Computed properties of CdHg3Zn2Te6 (P1)

CdHg3Zn2Te6 was derived from Cd2ZnTe3 (Imm2; itself made from CdTe by substitution) by rearranging the Zn and Cd atoms into a pattern of space group Cc, then replacing 75% of the Cd by Hg in an ordered pattern.

PBEsol: plane-wave DFT, gave the structure
PET-MAD-S 1.6: machine-learned potential, relaxed for itself

Computing times, on virtual CPUs of a shared Intel Xeon (Granite Rapids) server
Method | k-points | One run
PBEsol | 4×4×3 | 3.8 min on 2 CPUs
PET-MAD-S 1.6 | n/a | under 1 s on 1 CPU
One run is the wall time to compute the 12-atom cell from scratch, at fixed geometry with those k-points, plus any analysis of its bands, orbitals and charges, which differs between methods.

Spin-orbit coupling is left out of the properties listed below, though the crystal holds Hg and Te.

The crystal is triclinic (P1). Its primitive cell in extended XYZ format, in Å:
12
Lattice="-3.1694 -2.2381 -6.7517 -3.1685 -2.2524 6.7464 -6.3404 4.4941 0.0044" pbc="T T T"
Zn -6.339 0.009 -6.701
Zn -9.507 2.247 -4.544
Hg -3.181 -2.248 -0.019
Hg -6.348 -0.005 2.267
Hg -6.333 0.008 -2.311
Cd -9.5 2.247 4.557
Te -4.725 -0.106 -4.619
Te -7.879 2.355 2.269
Te -4.834 -0.005 4.639
Te -8.006 2.262 -2.384
Te -11.069 -0.108 0.113
Te -4.707 0.113 -0.014

Zn has 4 Te at 2.63 to 2.65 Å; Cd has 4 Te at 2.80 to 2.81 Å; Hg has 4 Te at 2.81 to 2.82 Å.

At 0 K, PET-MAD-S 1.6 finds no imaginary vibration at the zone centre.

Method | Band gap (eV) | Formation energy (eV/atom) | Volume per atom (Å³) | Bulk modulus (GPa)
PBEsol | 0.02 | −0.264 | 32.03 | n/a
PET-MAD-S 1.6 | n/a | −0.400 | 32.89 | 42

The PBEsol gap is so narrow that the bands may be crossed or inverted.